Crystal record: Ni6CoSb (P-6m2)

Ni6CoSb was modelled from Ni3In (P63/mmc) by replacing 50% of the In by Sb in an ordered pattern, then replacing In by Co.

How was it computed?
r2SCAN: meta-GGA DFT, gave the structure
HSE06: hybrid DFT, relaxed for itself
PBEsol: plane-wave DFT, relaxed for itself

Computing times, on virtual CPUs of a shared AMD EPYC server
Method | k-points | One run
r2SCAN | 9×9×10 | 2.2 min on 2 CPUs
PBEsol | 9×9×10 | 2.6 min on 1 CPU
r2SCAN (second run) | 9×9×10 | 3.8 min on 2 CPUs
HSE06 | 7×7×8 | 89 s on 12 CPUs
PBEsol+DMFT (w2dynamics) | 12×12×12 | not given
One run is the wall time to compute the 8-atom cell from scratch, at fixed geometry with those k-points, plus any analysis of its bands, orbitals and charges, which differs between methods. DMFT's k-points and times are for primitive cells, which can have fewer atoms, and one run covers its bands and all the iterations of its loop.

r2SCAN tends to overstate a metal's moments. HSE06 tends to make a metal's bands too wide and its moments too large, so a GGA is often nearer to measurement. The density of states is a broadened average over interpolated bands, and can be 20% or more from the value at the Fermi level itself. Bulk Ni6CoSb was computed with parallel spins. At its relaxed geometry under PBEsol, the lower of two antiparallel starts ends about 70 meV per magnetic atom higher, and no other order was tried.

Where are the atoms?
Hexagonal, P-6m2 (No. 187), with a = 5.080 Å, c = 4.153 Å
Ni 3k (0.3370, 0.1685, 1/2), 3j (0.1590, 0.3179, 0)
Sb 1d (1/3, 2/3, 1/2)
Co 1e (2/3, 1/3, 0)

What is known of its stability?
At 0 K, r2SCAN finds it unstable, with imaginary vibration at the zone centre (down to 47i cm⁻¹), though PBEsol finds no imaginary vibration at the zone centre.

What does the calculation predict?
Property | r2SCAN | HSE06 | PBEsol
Formation energy (eV/atom) | 0.012 | −0.102 | −0.036
Spin moment per atom (μB) | 0.57 | 0.69 | 0.47
Volume per atom (Å³) | 11.60 | 12.00 | 11.44
Bulk modulus (GPa) | n/a | n/a | 209
Density of states at E_F (states/eV per atom) | 1.05 | 0.40 | 1.17
Shear modulus (GPa) | n/a | n/a | 78

It has no band gap in r2SCAN, and the states at the Fermi level are mainly Ni d. It has none in HSE06 either. Dynamical mean-field theory (PBEsol+DMFT in w2dynamics; U = 7.3 eV and J = 0.88 eV on Co d; U = 8.5 eV and J = 0.93 eV on Ni d; a static U of 2 eV on Sb p) describes the paramagnet at 600 K. Such results depend on U and J, and some true Mott insulators stay metals. The paramagnet is a metal whose quasiparticles are damped, so its mass enhancement is rough. It has a mass enhancement of 2.6 and unscreened d moments of up to 1.4 μB.